Relaxed structures: SrPbRu2O6

Biaxial strain was applied to SrPbRu2O6 in the (100) plane. Positive strain is tensile. The atoms and the rest of the lattice relaxed, so that the only stress is the imposed one.

SrPbRu2O6 (I-42m), spin-polarized, unstable to distortion according to a learned potential, relaxed in PBE (VASP):
{"group": "I-42m", "cell": {"a": 5.571, "c": 8.072}, "sites": [["O", "4c", 0, 0.5, 0], ["O", "8i", 0.2015, 0.2015, 0.2488], ["Pb", "2a", 0, 0, 0], ["Ru", "4d", 0, 0.5, 0.25], ["Sr", "2b", 0, 0, 0.5]]}

SrPbRu2O6 (I-42m), +0.8% biaxial strain in the (100) plane, spin-polarized, relaxed in PBE (VASP):
{"group": "I222", "cell": {"a": 5.527, "b": 5.616, "c": 8.136}, "sites": [["O", "2b", 0, 0.5, 0.5], ["O", "2d", 0, 0.5, 0], ["O", "8k", 0.2002, 0.2017, 0.2488], ["Pb", "2a", 0, 0, 0], ["Ru", "4j", 0, 0.5, 0.2499], ["Sr", "2c", 0, 0, 0.5]]}

SrPbRu2O6 (I-42m), +1.6% biaxial strain in the (100) plane, spin-polarized, relaxed in PBE (VASP):
{"group": "I222", "cell": {"a": 5.484, "b": 5.66, "c": 8.201}, "sites": [["O", "2b", 0, 0.5, 0.5], ["O", "2d", 0, 0.5, 0], ["O", "8k", 0.199, 0.2018, 0.2489], ["Pb", "2a", 0, 0, 0], ["Ru", "4j", 0, 0.5, 0.2498], ["Sr", "2c", 0, 0, 0.5]]}

SrPbRu2O6 (I-42m), +2.4% biaxial strain in the (100) plane, spin-polarized, relaxed in PBE (VASP):
{"group": "I222", "cell": {"a": 5.444, "b": 5.705, "c": 8.265}, "sites": [["O", "2b", 0, 0.5, 0.5], ["O", "2d", 0, 0.5, 0], ["O", "8k", 0.1978, 0.202, 0.249], ["Pb", "2a", 0, 0, 0], ["Ru", "4j", 0, 0.5, 0.2497], ["Sr", "2c", 0, 0, 0.5]]}

SrPbRu2O6 (I-42m), +2.4% biaxial strain in the (100) plane, other dimensions held, spin-polarized, relaxed in PBE (VASP):
{"group": "I222", "cell": {"a": 5.571, "b": 5.705, "c": 8.265}, "sites": [["O", "2b", 0, 0.5, 0.5], ["O", "2d", 0, 0.5, 0], ["O", "8k", 0.2015, 0.2035, 0.2488], ["Pb", "2a", 0, 0, 0], ["Ru", "4j", 0, 0.5, 0.2499], ["Sr", "2c", 0, 0, 0.5]]}
